Orthorhombic MgGa2Se4 from first principles

MgGa2Se4 was derived from MgAl2O4 (Cmcm) by replacing Al by Ga, then replacing O by Se.

The geometry is from r2SCAN (our DFT code, 500 eV cutoff) under symmetry constraints. Single-point runs followed with rVV10 (VASP). Values from PBEsol (our DFT code) and the machine-learned potential SevenNet-0 follow a separate relaxation.

Computing times, on virtual CPUs of a shared AMD EPYC server
Method | k-points | One run
r2SCAN (our DFT code) | 9×9×3 | 97 s on 2 CPUs
r2SCAN (VASP) | 9×9×3 | not given
PBEsol (our DFT code) | 9×9×3 | 2.2 min on 1 CPU
rVV10 (VASP) | 9×9×3 | not given
r2SCAN (our DFT code, second run) | 9×9×3 | 46 s on 2 CPUs
rMS-RPBEl (VASP) | 9×9×3 | not given
HSE06 (our DFT code) | 9×9×3 | 60 s on 16 CPUs
SevenNet-0 | n/a | under 1 s on 1 CPU
One run is the wall time to compute the 14-atom cell from scratch, at fixed geometry with those k-points, plus any analysis of its bands, orbitals and charges, which differs between methods.

A machine-learned potential finds that this structure, once disturbed, distorts and gains at least 148 meV per atom. The density of states is a broadened average over interpolated bands, and can be 20% or more from the value at the Fermi level itself.

Property | Method and value
Formation energy (eV/atom) | r2SCAN gives −0.683, PBEsol gives −0.597, SevenNet-0 gives −0.569
Volume per atom (Å³) | r2SCAN gives 20.80, PBEsol gives 20.41, SevenNet-0 gives 21.41
Bulk modulus (GPa) | PBEsol gives 69
Density of states within 0.4 eV of E_F (states/eV per atom) | r2SCAN gives 0.27, PBEsol gives 0.30, rVV10 gives 0.34
Shear modulus (GPa) | PBEsol gives 21
Debye temperature from elasticity (K) | PBEsol gives 238
Highest phonon at Γ (cm⁻¹) | PBEsol gives 240, SevenNet-0 gives 238

It has no band gap in r2SCAN, and the states at the Fermi level are mainly Se p.

A sample of this composition has been made, with a cell that fits I-4 (Wang et al., 2022).

At 0 K, PBEsol finds it unstable, with imaginary vibration at the zone centre (down to 85i cm⁻¹).

{"space_group": "Cmcm (No. 63)", "abc_angstrom": [3.788, 12.469, 12.331], "angles": [90, 90, 90], "sites": [["Se", "4a", 0, 0, 0], ["Se", "4c", 0, 0.5482, 0.25], ["Se", "8f", 0, 0.2794, 0.1165], ["Mg", "4c", 0, 0.0989, 0.75], ["Ga", "8f", 0, 0.639, 0.0683]]}